Zr4WIn3 (P4/mmm)

Zr4WIn3 was derived from Zr4WZn3 (P4/mmm) by replacing Zn by In.

Method
Our DFT code relaxed the cell in PBEsol, with our DFT code's soft PAW datasets, plane waves to 420 eV, Gaussian smearing of 0.1 eV. A copy was also relaxed with the hybrid HSE06 (our DFT code), the machine-learned potential PET-OMat-S and r2SCAN (our DFT code).

Computing times, on virtual CPUs of a shared AMD EPYC server
Method | k-points | One run
PBEsol (our DFT code) | 10×10×3 | 35 s on 1 CPU
r2SCAN (our DFT code) | 10×10×3 | 51 s on 1 CPU
HSE06 (our DFT code) | 8×8×3 | 54 s on 4 CPUs
PET-OMat-S | n/a | under 1 s on 1 CPU
One run is the wall time to compute the 8-atom cell from scratch, at fixed geometry with those k-points, plus any analysis of its bands, orbitals and charges, which differs between methods.

PBEsol: This metal's shear constants change too much with the k-mesh or smearing to give. HSE06 tends to make a metal's bands too wide and its moments too large, so a GGA is often nearer to measurement. The density of states is a broadened average over interpolated bands, and can be 20% or more from the value at the Fermi level itself.

Properties
Property | PBEsol | HSE06 | PET-OMat-S | r2SCAN
Formation energy (eV/atom) | −0.241 | −0.251 | −0.201 | −0.268
Volume per atom (Å³) | 20.86 | 21.38 | 21.78 | 21.48
Bulk modulus (GPa) | 111 | n/a | 97 | n/a
Density of states at E_F (states/eV per atom) | 0.72 | 0.51 | n/a | 0.70
Highest phonon at Γ (cm⁻¹) | 216 | n/a | 212 | n/a

It has no band gap in PBEsol, and the states at the Fermi level are mainly Zr d. It has none in HSE06 either.

Stability
At 0 K, PBEsol finds an imaginary vibration in a supercell of 256 atoms, which may only come from too few k-points, though PBEsol in the program GPAW finds no imaginary vibration at the zone centre.

Structure
The crystal is tetragonal (P4/mmm). Its primitive cell in POSCAR format:
Zr4WIn3
1.0
3.3254 0 0
0 3.3254 0
0 0 15.089
In Zr W
3 4 1
Direct
0.5 0.5 0.5
0.5 0.5 0.2363
0.5 0.5 0.7637
0 0 0.1027
0 0 0.8973
0 0 0.3657
0 0 0.6343
0.5 0.5 0